Relaxed structures: Cu2OCl2

In Cu2OCl2, every Cu atom was replaced by Ni or Zn. Each began in the structure of Cu2OCl2, and the atoms and the lattice relaxed within its symmetry.

Ni2OCl2 (started in I41/amd), unstable to distortion according to a learned potential, relaxed in r2SCAN (VASP):
{"group": "Fddd", "origin": 2, "cell": {"a": 8.372, "b": 8.375, "c": 9.324}, "sites": [["Cl", "16g", 0.125, 0.125, 0.4204], ["Ni", "16c", 0, 0, 0], ["O", "8a", 0.125, 0.125, 0.125]]}

Zn2OCl2 (Fddd), unstable to distortion according to a learned potential, relaxed in r2SCAN (VASP):
{"group": "Fddd", "origin": 2, "cell": {"a": 6.464, "b": 9.908, "c": 10.561}, "sites": [["Cl", "16f", 0.125, 0.3086, 0.625], ["O", "8a", 0.125, 0.125, 0.125], ["Zn", "16c", 0, 0, 0]]}

Ni2OCl2 (Fddd), held on the lattice of Cu2OCl2, relaxed in PBEsol (VASP):
{"group": "Fddd", "origin": 2, "cell": {"a": 7.492, "b": 9.623, "c": 9.759}, "sites": [["Cl", "16g", 0.125, 0.125, 0.342], ["Ni", "16d", 0, 0, 0.5], ["O", "8b", 0.125, 0.125, 0.625]]}

Ni2OCl2 (Fddd), held on the lattice of Cu2OCl2, relaxed in r2SCAN (VASP):
{"group": "Fddd", "origin": 2, "cell": {"a": 7.558, "b": 9.609, "c": 9.794}, "sites": [["Cl", "16g", 0.125, 0.125, 0.3407], ["Ni", "16d", 0, 0, 0.5], ["O", "8b", 0.125, 0.125, 0.625]]}
